Relaxed structures: RbLiGeF6

Shear strain was applied to RbLiGeF6 between [0001] and [1-100]. The strain is the decrease of the right angle between them, in hundredths of a radian. Indices refer to the conventional cell of the ordered crystal (P312). Only the atoms relaxed in the strained cells.

RbLiGeF6 (P312), +1.2% shear strain between [0001] and [1-100], relaxed in r2SCAN:
9
Lattice="0.0272 4.4445 2.566 -0.0272 -4.4445 2.566 6.0791 0.0358 0" pbc="T T T"
Rb 0 0 0
F 4.082 1.611 1.09
F 2.023 2.725 1.726
F 2.006 0.169 1.93
Li 3.03 -1.464 2.566
Ge 3.049 1.499 2.567
F 4.076 0.157 3.202
F 4.092 2.713 3.405
F 2.013 1.622 4.042

RbLiGeF6 (P312), +1.2% shear strain between [0001] and [1-100], relaxed in PBEsol:
9
Lattice="0.0269 4.49 2.5923 -0.0269 -4.49 2.5923 6.0203 0.0361 0" pbc="T T T"
Rb 0 0 0.001
F 4.059 1.633 1.107
F 1.986 2.745 1.742
F 1.971 0.173 1.956
Li 3.001 -1.479 2.592
Ge 3.019 1.515 2.593
F 4.053 0.162 3.229
F 4.068 2.735 3.44
F 1.977 1.642 4.077

RbLiGeF6 (P312), +2.4% shear strain between [0001] and [1-100], relaxed in r2SCAN:
9
Lattice="0.0544 4.4445 2.566 -0.0544 -4.4445 2.566 6.0791 0.0715 0" pbc="T T T"
Rb 0 0.001 0.001
F 4.09 1.623 1.09
F 2.041 2.749 1.725
F 2.007 0.193 1.93
Li 3.021 -1.446 2.566
Ge 3.058 1.517 2.568
F 4.076 0.168 3.203
F 4.11 2.724 3.405
F 2.021 1.645 4.041

RbLiGeF6 (P312), +2.4% shear strain between [0001] and [1-100], relaxed in PBEsol:
9
Lattice="0.0539 4.49 2.5923 -0.0539 -4.49 2.5923 6.0203 0.0722 0" pbc="T T T"
Rb 0 0.001 0.003
F 4.068 1.647 1.107
F 2.003 2.767 1.741
F 1.973 0.196 1.956
Li 2.992 -1.46 2.592
Ge 3.028 1.533 2.594
F 4.055 0.174 3.229
F 4.084 2.747 3.44
F 1.985 1.665 4.077

RbLiGeF6 (P312), +3.6% shear strain between [0001] and [1-100], relaxed in r2SCAN:
9
Lattice="0.0816 4.4445 2.566 -0.0816 -4.4445 2.566 6.0791 0.1073 0" pbc="T T T"
Rb 0 0.003 0.001
F 4.098 1.636 1.091
F 2.06 2.772 1.724
F 2.009 0.217 1.93
Li 3.012 -1.428 2.565
Ge 3.067 1.535 2.569
F 4.078 0.18 3.203
F 4.127 2.736 3.405
F 2.029 1.669 4.041

RbLiGeF6 (P312), +3.6% shear strain between [0001] and [1-100], relaxed in PBEsol:
9
Lattice="0.0808 4.49 2.5923 -0.0808 -4.49 2.5923 6.0203 0.1084 0" pbc="T T T"
Rb 0 0.002 0.003
F 4.076 1.66 1.108
F 2.021 2.79 1.739
F 1.975 0.219 1.956
Li 2.983 -1.442 2.592
Ge 3.037 1.55 2.595
F 4.057 0.186 3.229
F 4.101 2.759 3.44
F 1.993 1.688 4.076
